Tetragonal Co2NiPt from first principles

Co2NiPt was built from Co2NiAl (I4/mmm) by replacing Al by Pt.

PBE: plane-wave DFT (Quantum ESPRESSO), gave the structure
SevenNet-0: machine-learned potential, relaxed for itself
rSCAN: meta-GGA DFT (VASP), at the PBE geometry
PBEsol: plane-wave DFT (VASP), relaxed for itself

Computing times, on virtual CPUs of a shared server
Method | k-points | One run
PBE (Quantum ESPRESSO) | 15×15×15 | 2.3 min on 16 CPUs
PBEsol (VASP) | 15×15×15 | not given
rSCAN (VASP) | 15×15×15 | not given
SevenNet-0 | n/a | under 1 s on 1 CPU
One run is the wall time to compute the 4-atom cell from scratch, at fixed geometry with those k-points, plus any analysis of its bands, orbitals and charges, which differs between methods.

The density of states is a broadened average over interpolated bands, and can be 20% or more from the value at the Fermi level itself. The Fermi velocity is from interpolated bands, which at times puts it 10 to 20% too low. Bulk Co2NiPt was computed with parallel spins. At its relaxed geometry under PBE, the lower of two antiparallel starts ends about 70 meV per magnetic atom higher, and no other order was tried.

The crystal is tetragonal (I4/mmm). Its primitive cell in fractional coordinates:
a, b, c = 4.515, 4.515, 4.515 Å; α, β, γ = 132.6°, 132.6°, 69.29°
Pt 0 0 0
Co 0.75 0.25 0.5
Co 0.25 0.75 0.5
Ni 0.5 0.5 0

Formation energy (eV/atom): PBE gives −0.064, SevenNet-0 gives −0.056, PBEsol gives −0.054
Spin moment per atom (μB): PBE gives 1.19, rSCAN gives 1.26, PBEsol gives 1.13
Volume per atom (Å³): PBE gives 12.23, SevenNet-0 gives 12.19, PBEsol gives 11.68
Bulk modulus (GPa): SevenNet-0 gives 201
Density of states at E_F (states/eV per atom): PBE gives 1.12, rSCAN gives 0.77, PBEsol gives 1.11
Mean Fermi velocity (10⁵ m/s): PBE gives 3.1, rSCAN gives 4.1, PBEsol gives 3.0

It has no band gap in PBE, and the states at the Fermi level are mainly Co d.

At 0 K, SevenNet-0 finds no imaginary vibration in a supercell of 32 atoms.